Computed properties of MnFe2Pt4Ni5 (Pmmm)

This crystal was built from MnFe2Co4Ni5 (Pmmm; itself made from Ni3Fe by substitution) by replacing Co by Pt.

The DFT code relaxed the cell in PBEsol, with the DFT code's soft PAW datasets, plane waves to 420 eV, Gaussian smearing of 0.1 eV. That geometry also served for r2SCAN. A copy was also relaxed with the machine-learned potential PET-OMat-S.

Computing times, on virtual CPUs of a shared Intel Xeon (Granite Rapids) server
Method | k-points | One run
PBEsol | 9×9×3 | 94 s on 12 CPUs
r2SCAN | 9×9×3 | 3.7 min on 4 CPUs
PET-OMat-S | n/a | under 1 s on 1 CPU
One run is the wall time to compute the 12-atom cell from scratch, at fixed geometry with those k-points, plus any analysis of its bands, orbitals and charges, which differs between methods.

The density of states is a broadened average over interpolated bands, and can be 20% or more from the value at the Fermi level itself. The formation energy's elemental references include antiferromagnetic fcc Mn. Bulk MnFe2Pt4Ni5 was computed with parallel spins. At its relaxed geometry under PBEsol, one antiparallel start ends within 15 meV per magnetic atom, so the true order is left open.

The crystal is orthorhombic (Pmmm). Its primitive cell in extended XYZ format, in Å:
12
Lattice="0 3.6991 0 0 0 3.6492 11.0594 0 0" pbc="T T T"
Mn 5.53 0 0
Fe 9.268 0 0
Fe 1.792 0 0
Pt 0 1.85 0
Pt 3.556 0 1.825
Pt 7.503 0 1.825
Pt 5.53 1.85 1.825
Ni 0 0 1.825
Ni 9.273 1.85 1.825
Ni 1.786 1.85 1.825
Ni 3.549 1.85 0
Ni 7.51 1.85 0

Formation energy (eV/atom): PBEsol gives −0.192, PET-OMat-S gives −0.221
Spin moment per atom (μB): PBEsol gives 1.18, r2SCAN gives 1.32
Volume per atom (Å³): PBEsol gives 12.44, PET-OMat-S gives 12.93
Bulk modulus (GPa): PET-OMat-S gives 177
Density of states within 0.4 eV of E_F (states/eV per atom): PBEsol gives 0.83, r2SCAN gives 0.50

It has no band gap in PBEsol, and the states at the Fermi level are mainly Ni d and Pt d.

At 0 K, PET-OMat-S finds no imaginary vibration in a supercell of 48 atoms.